Computed properties of SnGeSi2P4 (I-4)

This crystal was modelled from MgGeSi2N4 (I-4; itself made from MgSiN2 by substitution) by replacing N by P, then replacing Mg by Sn.

PBE: plane-wave DFT (GPAW), gave the structure

Computing times, on virtual CPUs of a shared server
Method | k-points | One run
PBE (GPAW) | 8×8×8 | 2.5 min on 4 CPUs
r2SCAN+rVV10 (VASP) | 8×8×8 | not given
One run is the wall time to compute the 8-atom cell from scratch, at fixed geometry with those k-points, plus any analysis of its bands, orbitals and charges, which differs between methods.

The cell's proportions changed by 25% as it relaxed. A machine-learned potential finds that this structure, once disturbed, distorts and gains at least 81 meV per atom. The density of states is a broadened average over interpolated bands, and can be 20% or more from the value at the Fermi level itself. The formation energy's elemental references include orthorhombic P.

Formation energy (eV/atom): PBE gives 0.072
Volume per atom (Å³): PBE gives 21.04
Density of states at E_F (states/eV per atom): PBE gives 0.32

It has no band gap in PBE. The machine-learned potential MACE-MPA-0 has no result, as it relaxes the crystal to another structure.

In PBE it is unstable against its elements.

The crystal is tetragonal, I-4 (No. 82), with a = 6.352 Å, c = 8.345 Å. Its sites are P 8g (0.238, 0.196, 0.364); Sn 2a (0, 0, 0); Si 2d (1/2, 0, 1/4), 2b (0, 0, 1/2); Ge 2c (0, 1/2, 1/4).